Relaxed structures: Ba2ZrSnO6

In Ba2ZrSnO6, one Zr atom in 4 was replaced by In or La. All runs used one cell of 40 atoms, in which the atoms and the lattice relaxed.

In substituting for Zr in Ba2ZrSnO6 (P4/mmm), 1 in 4, spin-polarized, relaxed in r2SCAN (VASP):
{"group": "I4/mmm", "cell": {"a": 11.804, "c": 8.378}, "sites": [["Ba", "16n", 0, 0.2476, 0.246], ["In", "2a", 0, 0, 0], ["O", "4d", 0, 0.5, 0.25], ["O", "4e", 0, 0, 0.2542], ["O", "8f", 0.25, 0.25, 0.25], ["O", "8h", 0.126, 0.126, 0.5], ["O", "8h", 0.1292, 0.1292, 0], ["O", "16l", 0.125, 0.3738, 0.5], ["Sn", "8h", 0.2491, 0.2491, 0.5], ["Zr", "2b", 0, 0, 0.5], ["Zr", "4c", 0, 0.5, 0]]}

In substituting for Zr in Ba2ZrSnO6 (P4/mmm), 1 in 4, spin-polarized, relaxed in PBEsol (Quantum ESPRESSO):
{"group": "I4/mmm", "cell": {"a": 11.759, "c": 8.35}, "sites": [["Ba", "16n", 0, 0.248, 0.246], ["In", "2a", 0, 0, 0], ["O", "4d", 0, 0.5, 0.25], ["O", "4e", 0, 0, 0.2541], ["O", "8f", 0.25, 0.25, 0.25], ["O", "8h", 0.1256, 0.1256, 0.5], ["O", "8h", 0.1287, 0.1287, 0], ["O", "16l", 0.1247, 0.3741, 0.5], ["Sn", "8h", 0.2492, 0.2492, 0.5], ["Zr", "2b", 0, 0, 0.5], ["Zr", "4c", 0, 0.5, 0]]}

La substituting for Zr in Ba2ZrSnO6 (P4/mmm), 1 in 4, relaxed in r2SCAN (VASP):
{"group": "I4/mmm", "cell": {"a": 11.917, "c": 8.479}, "sites": [["Ba", "16n", 0, 0.2533, 0.2515], ["La", "2b", 0, 0, 0.5], ["O", "4d", 0, 0.5, 0.25], ["O", "4e", 0, 0, 0.2361], ["O", "8f", 0.25, 0.25, 0.25], ["O", "8h", 0.1253, 0.1253, 0], ["O", "8h", 0.1358, 0.1358, 0.5], ["O", "16l", 0.1225, 0.373, 0], ["Sn", "8h", 0.2463, 0.2463, 0], ["Zr", "2a", 0, 0, 0], ["Zr", "4c", 0, 0.5, 0]]}

La substituting for Zr in Ba2ZrSnO6 (P4/mmm), 1 in 4, relaxed in PBEsol (Quantum ESPRESSO):
{"group": "I4/mmm", "cell": {"a": 11.871, "c": 8.449}, "sites": [["Ba", "16n", 0, 0.2536, 0.2514], ["La", "2b", 0, 0, 0.5], ["O", "4d", 0, 0.5, 0.25], ["O", "4e", 0, 0, 0.2364], ["O", "8f", 0.25, 0.25, 0.25], ["O", "8h", 0.1249, 0.1249, 0], ["O", "8h", 0.1354, 0.1354, 0.5], ["O", "16l", 0.1222, 0.3734, 0], ["Sn", "8h", 0.2463, 0.2463, 0], ["Zr", "2a", 0, 0, 0], ["Zr", "4c", 0, 0.5, 0]]}
